Relaxed structures: AlBN2

In AlBN2, every N atom was replaced by P, As or Sb. Each began in the structure of AlBN2, and the atoms and the lattice relaxed within its symmetry.

AlBN2 (Amm2), unstable to distortion according to a learned potential, relaxed in PBE+D3(BJ) (VASP):
{"group": "Amm2", "cell": {"a": 6.556, "b": 2.763, "c": 15.0}, "sites": [["Al", "2a", 0, 0, 0.0183], ["Al", "2b", 0.5, 0, 0.6551], ["Al", "2b", 0.5, 0, 0.9726], ["B", "2a", 0, 0, 0.3442], ["B", "2a", 0, 0, 0.6953], ["B", "2b", 0.5, 0, 0.314], ["N", "2a", 0, 0, 0.1451], ["N", "2a", 0, 0, 0.4426], ["N", "2a", 0, 0, 0.7941], ["N", "2b", 0.5, 0, 0.2213], ["N", "2b", 0.5, 0, 0.5403], ["N", "2b", 0.5, 0, 0.8571]]}

AlBN2 (Amm2), unstable to distortion according to a learned potential, relaxed in PBE+D4 (CP2K):
{"group": "Amm2", "cell": {"a": 6.46, "b": 2.761, "c": 14.967}, "sites": [["Al", "2a", 0, 0, 0.0177], ["Al", "2b", 0.5, 0, 0.6557], ["Al", "2b", 0.5, 0, 0.9733], ["B", "2a", 0, 0, 0.3436], ["B", "2a", 0, 0, 0.6947], ["B", "2b", 0.5, 0, 0.3145], ["N", "2a", 0, 0, 0.1442], ["N", "2a", 0, 0, 0.4425], ["N", "2a", 0, 0, 0.7936], ["N", "2b", 0.5, 0, 0.2214], ["N", "2b", 0.5, 0, 0.5408], ["N", "2b", 0.5, 0, 0.8579]]}

AlBP2 (Amm2), unstable to distortion according to a learned potential, relaxed in PBE+D3(BJ) (VASP):
{"group": "Amm2", "cell": {"a": 6.551, "b": 3.467, "c": 19.08}, "sites": [["Al", "2a", 0, 0, 0.0121], ["Al", "2b", 0.5, 0, 0.6619], ["Al", "2b", 0.5, 0, 0.9786], ["B", "2a", 0, 0, 0.3355], ["B", "2a", 0, 0, 0.6871], ["B", "2b", 0.5, 0, 0.3235], ["P", "2a", 0, 0, 0.138], ["P", "2a", 0, 0, 0.4355], ["P", "2a", 0, 0, 0.7871], ["P", "2b", 0.5, 0, 0.2291], ["P", "2b", 0.5, 0, 0.5473], ["P", "2b", 0.5, 0, 0.8643]]}

AlBP2 (Amm2), unstable to distortion according to a learned potential, relaxed in PBE+D4 (CP2K):
{"group": "Amm2", "cell": {"a": 6.664, "b": 3.473, "c": 19.037}, "sites": [["Al", "2a", 0, 0, 0.9894], ["Al", "2b", 0.5, 0, 0.0198], ["Al", "2b", 0.5, 0, 0.3369], ["B", "2a", 0, 0, 0.3142], ["B", "2a", 0, 0, 0.6657], ["B", "2b", 0.5, 0, 0.6753], ["P", "2a", 0, 0, 0.2141], ["P", "2a", 0, 0, 0.5654], ["P", "2a", 0, 0, 0.8633], ["P", "2b", 0.5, 0, 0.1344], ["P", "2b", 0.5, 0, 0.4517], ["P", "2b", 0.5, 0, 0.77]]}

AlBAs2 (Amm2), unstable to distortion according to a learned potential, relaxed in PBE+D3(BJ) (VASP):
{"group": "Amm2", "cell": {"a": 6.64, "b": 3.644, "c": 19.934}, "sites": [["Al", "2a", 0, 0, 0.0098], ["Al", "2b", 0.5, 0, 0.6637], ["Al", "2b", 0.5, 0, 0.9817], ["As", "2a", 0, 0, 0.1349], ["As", "2a", 0, 0, 0.4346], ["As", "2a", 0, 0, 0.7853], ["As", "2b", 0.5, 0, 0.2297], ["As", "2b", 0.5, 0, 0.5492], ["As", "2b", 0.5, 0, 0.8673], ["B", "2a", 0, 0, 0.334], ["B", "2a", 0, 0, 0.6846], ["B", "2b", 0.5, 0, 0.3252]]}

AlBAs2 (Amm2), unstable to distortion according to a learned potential, relaxed in PBE+D4 (CP2K):
{"group": "Amm2", "cell": {"a": 6.657, "b": 3.652, "c": 19.926}, "sites": [["Al", "2a", 0, 0, 0.0096], ["Al", "2b", 0.5, 0, 0.6638], ["Al", "2b", 0.5, 0, 0.9818], ["As", "2a", 0, 0, 0.1347], ["As", "2a", 0, 0, 0.4348], ["As", "2a", 0, 0, 0.7853], ["As", "2b", 0.5, 0, 0.2296], ["As", "2b", 0.5, 0, 0.5491], ["As", "2b", 0.5, 0, 0.8674], ["B", "2a", 0, 0, 0.334], ["B", "2a", 0, 0, 0.6844], ["B", "2b", 0.5, 0, 0.3252]]}
